Relaxed structures: InAl2P3

Hydrostatic pressure was applied to InAl2P3. The atoms and the lattice relaxed at each pressure.

InAl2P3 (C2/m), at 0.5 GPa, relaxed in r2SCAN (VASP):
{"group": "C2/m", "cell": {"a": 13.506, "b": 3.932, "c": 11.304, "beta": 116.6}, "sites": [["Al", "4i", 0.0648, 0, 0.8529], ["Al", "4i", 0.0865, 0.5, 0.4751], ["In", "4i", 0.2435, 0, 0.8104], ["P", "4i", 0.0701, 0.5, 0.9751], ["P", "4i", 0.0931, 0, 0.3557], ["P", "4i", 0.2444, 0, 0.3266]]}

InAl2P3 (C2/m), at 0.5 GPa, relaxed in PBEsol (GPAW):
{"group": "C2/m", "cell": {"a": 13.486, "b": 3.924, "c": 11.269, "beta": 116.66}, "sites": [["Al", "4i", 0.066, 0, 0.8531], ["Al", "4i", 0.086, 0.5, 0.4748], ["In", "4i", 0.244, 0, 0.8104], ["P", "4i", 0.0711, 0.5, 0.976], ["P", "4i", 0.0931, 0, 0.3555], ["P", "4i", 0.2448, 0, 0.3259]]}

InAl2P3 (C2/m), at 1 GPa, relaxed in r2SCAN (VASP):
{"group": "C2/m", "cell": {"a": 13.481, "b": 3.923, "c": 11.279, "beta": 116.61}, "sites": [["Al", "4i", 0.0649, 0, 0.8529], ["Al", "4i", 0.0864, 0.5, 0.4751], ["In", "4i", 0.2435, 0, 0.8105], ["P", "4i", 0.0702, 0.5, 0.9752], ["P", "4i", 0.0931, 0, 0.3557], ["P", "4i", 0.2444, 0, 0.3266]]}

InAl2P3 (C2/m), at 1 GPa, relaxed in PBEsol (GPAW):
{"group": "C2/m", "cell": {"a": 13.461, "b": 3.915, "c": 11.244, "beta": 116.68}, "sites": [["Al", "4i", 0.0661, 0, 0.8532], ["Al", "4i", 0.0859, 0.5, 0.4748], ["In", "4i", 0.2439, 0, 0.8104], ["P", "4i", 0.0711, 0.5, 0.9761], ["P", "4i", 0.0931, 0, 0.3555], ["P", "4i", 0.2448, 0, 0.3259]]}

InAl2P3 (C2/m), at 1.5 GPa, relaxed in r2SCAN (VASP):
{"group": "C2/m", "cell": {"a": 13.456, "b": 3.915, "c": 11.255, "beta": 116.63}, "sites": [["Al", "4i", 0.065, 0, 0.8529], ["Al", "4i", 0.0863, 0.5, 0.4751], ["In", "4i", 0.2435, 0, 0.8106], ["P", "4i", 0.0702, 0.5, 0.9752], ["P", "4i", 0.0931, 0, 0.3558], ["P", "4i", 0.2444, 0, 0.3266]]}

InAl2P3 (C2/m), at 1.5 GPa, relaxed in PBEsol (GPAW):
{"group": "C2/m", "cell": {"a": 13.436, "b": 3.906, "c": 11.22, "beta": 116.7}, "sites": [["Al", "4i", 0.0662, 0, 0.8532], ["Al", "4i", 0.0857, 0.5, 0.4748], ["In", "4i", 0.2439, 0, 0.8104], ["P", "4i", 0.0712, 0.5, 0.9761], ["P", "4i", 0.0931, 0, 0.3556], ["P", "4i", 0.2448, 0, 0.3259]]}
